Relaxed structures: MgPb4S3Se2

In MgPb4S3Se2, every Pb atom was replaced by Cd or Sn. Each began in the structure of MgPb4S3Se2, and the atoms and the lattice relaxed within its symmetry.

MgPb4S3Se2 (Cm), relaxed in PBE (VASP):
{"group": "Cm", "cell": {"a": 13.975, "b": 4.195, "c": 10.446, "beta": 119.62}, "sites": [["Mg", "2a", 0.4045, 0, 0.5951], ["Pb", "2a", 0.0043, 0, 0.9889], ["Pb", "2a", 0.103, 0.5, 0.406], ["Pb", "2a", 0.1941, 0, 0.7921], ["Pb", "2a", 0.3016, 0.5, 0.2186], ["S", "2a", 0.0806, 0.5, 0.8609], ["S", "2a", 0.2165, 0, 0.3392], ["S", "2a", 0.4823, 0.5, 0.5048], ["Se", "2a", 0.3149, 0.5, 0.6949], ["Se", "2a", 0.3982, 0, 0.0995]]}

MgPb4S3Se2 (Cm), relaxed in LDA (SIESTA):
{"group": "Cm", "cell": {"a": 13.641, "b": 4.106, "c": 10.166, "beta": 119.64}, "sites": [["Mg", "2a", 0.4043, 0, 0.5957], ["Pb", "2a", 0.0087, 0, 0.9978], ["Pb", "2a", 0.1, 0.5, 0.4077], ["Pb", "2a", 0.1951, 0, 0.7903], ["Pb", "2a", 0.2951, 0.5, 0.2093], ["S", "2a", 0.0868, 0.5, 0.8696], ["S", "2a", 0.2122, 0, 0.3324], ["S", "2a", 0.4829, 0.5, 0.504], ["Se", "2a", 0.3169, 0.5, 0.6944], ["Se", "2a", 0.398, 0, 0.0988]]}

MgCd4S3Se2 (Cm), relaxed in LDA (SIESTA):
{"group": "Cm", "cell": {"a": 12.667, "b": 3.821, "c": 9.367, "beta": 119.48}, "sites": [["Cd", "2a", 0.2067, 0, 0.7955], ["Cd", "2a", 0.3077, 0.5, 0.2061], ["Cd", "2a", 0.4011, 0, 0.5969], ["Cd", "2a", 0.4895, 0.5, 0.9962], ["Mg", "2a", 0.0946, 0.5, 0.4056], ["S", "2a", 0.0028, 0, 0.4975], ["S", "2a", 0.2981, 0.5, 0.696], ["S", "2a", 0.4021, 0, 0.1048], ["Se", "2a", 0.1, 0.5, 0.8981], ["Se", "2a", 0.1972, 0, 0.3033]]}

MgSn4S3Se2 (Cm), relaxed in LDA (SIESTA):
{"group": "Cm", "cell": {"a": 13.372, "b": 4.03, "c": 10.023, "beta": 119.63}, "sites": [["Mg", "2a", 0.0953, 0.5, 0.405], ["S", "2a", 0.0163, 0, 0.4986], ["S", "2a", 0.2901, 0.5, 0.6698], ["S", "2a", 0.4122, 0, 0.1284], ["Se", "2a", 0.1023, 0.5, 0.9009], ["Se", "2a", 0.1861, 0, 0.3021], ["Sn", "2a", 0.201, 0, 0.7859], ["Sn", "2a", 0.3073, 0.5, 0.2079], ["Sn", "2a", 0.3967, 0, 0.5951], ["Sn", "2a", 0.4927, 0.5, 0.0063]]}

MgCd4S3Se2 (Cm), held on the lattice of MgPb4S3Se2, relaxed in PBE (VASP):
{"group": "Cm", "cell": {"a": 13.975, "b": 4.195, "c": 10.446, "beta": 119.62}, "sites": [["Cd", "2a", 0.1254, 0.5, 0.2941], ["Cd", "2a", 0.1671, 0, 0.7389], ["Cd", "2a", 0.3967, 0.5, 0.2844], ["Cd", "2a", 0.4774, 0.5, 0.9308], ["Mg", "2a", 0.3968, 0, 0.6132], ["S", "2a", 0.0576, 0.5, 0.885], ["S", "2a", 0.2341, 0, 0.351], ["S", "2a", 0.4655, 0.5, 0.555], ["Se", "2a", 0.2704, 0.5, 0.7122], ["Se", "2a", 0.409, 0, 0.1356]]}
